Relaxed structures: TiTaNb2Ru4

In TiTaNb2Ru4, every Ru atom was replaced by Co or Rh. Each began in the structure of TiTaNb2Ru4, and the atoms and the lattice relaxed within its symmetry.

TiTaNb2Ru4 (Amm2), unstable to distortion according to a learned potential, relaxed in PBEsol (VASP):
{"group": "Amm2", "cell": {"a": 4.301, "b": 6.559, "c": 8.588}, "sites": [["Nb", "2a", 0, 0, 0.008], ["Nb", "2b", 0.5, 0, 0.2383], ["Ru", "4d", 0, 0.2374, 0.7496], ["Ru", "4e", 0.5, 0.229, 0.5001], ["Ta", "2b", 0.5, 0, 0.761], ["Ti", "2a", 0, 0, 0.4933]]}

TiTaNb2Co4 (Amm2), held on the lattice of TiTaNb2Ru4, spin-polarized, relaxed in PBEsol (VASP):
{"group": "Amm2", "cell": {"a": 4.301, "b": 6.559, "c": 8.588}, "sites": [["Co", "4d", 0, 0.2127, 0.7408], ["Co", "4e", 0.5, 0.2118, 0.5062], ["Nb", "2a", 0, 0, 0.0178], ["Nb", "2b", 0.5, 0, 0.2325], ["Ta", "2b", 0.5, 0, 0.7692], ["Ti", "2a", 0, 0, 0.4864]]}
